Crystal record: Ac4N2Te3 (C2/m)

Ac4N2Te3 was modelled from Ac4N2S3 (C2/m) by replacing S by Te.

Method
Structure relaxed by PBEsol in our DFT code. Also run on that structure: TASK (VASP). Relaxed separately: the hybrid HSE06 (our DFT code) and r2SCAN (our DFT code).

Computing times, on virtual CPUs of a shared AMD EPYC server
Method | k-points | One run
PBEsol (our DFT code) | 6×6×6 | 3.4 min on 2 CPUs
r2SCAN (our DFT code) | 6×6×6 | 2.4 min on 2 CPUs
TASK (VASP) | 6×6×6 | not given
r2SCANh (VASP) | 4×4×4 | not given
HSE06 (our DFT code) | 4×4×4 | 3.2 min on 6 CPUs
One run is the wall time to compute the 9-atom cell from scratch, at fixed geometry with those k-points, plus any analysis of its bands, orbitals and charges, which differs between methods. Semilocal runs correct the energies, forces and stresses of HSE06 (our DFT code) for a coarse k-mesh, and a single run's time leaves them out.

The cell's proportions changed by 27% as it relaxed. Spin-orbit coupling is left out of the properties listed below, though the crystal holds Ac and Te. TASK is a meta-GGA for band gaps, whose exchange depends strongly on the kinetic energy density, with LDA correlation. The HSE06 k-mesh is coarse, which can put its gap about 0.05 eV off.

Structure
{"space_group": "C2/m (No. 12)", "abc_angstrom": [14.689, 4.382, 10.032], "angles": [90, 121.33, 90], "sites": [["N", "4i", 0.3078, 0, 0.6371], ["Te", "2a", 0, 0, 0], ["Te", "4i", 0.3878, 0, 0.2829], ["Ac", "4i", 0.1232, 0, 0.4127], ["Ac", "4i", 0.6922, 0, 0.134]]}

Stability
At 0 K, PBEsol finds no imaginary vibration at the zone centre.

Properties
Property | PBEsol | HSE06 | r2SCAN | TASK
Band gap (eV) | 0.77 | 1.69 | 1.30 | 1.75
Formation energy (eV/atom) | −1.535 | −1.708 | −1.806 | n/a
Volume per atom (Å³) | 30.64 | 32.02 | 32.34 | n/a
Mean static permittivity | n/a | n/a | 20.0 | n/a
Bulk modulus (GPa) | 43 | n/a | 40 | n/a
Harmonic-mean electron mass (m_e) | n/a | 0.474 | 0.505 | 0.488
Harmonic-mean hole mass (m_e) | n/a | 1.17 | 1.24 | 1.24
Mean electronic permittivity | n/a | n/a | 7.08 | n/a
Shear modulus (GPa) | 23 | n/a | 21 | n/a

In PBEsol the gap is indirect; the valence edge is mainly N p and Te p; the conduction edge is mainly Ac d. The machine-learned potential SevenNet-l3i5+D3(BJ) has no result, as it relaxes the parent to another structure.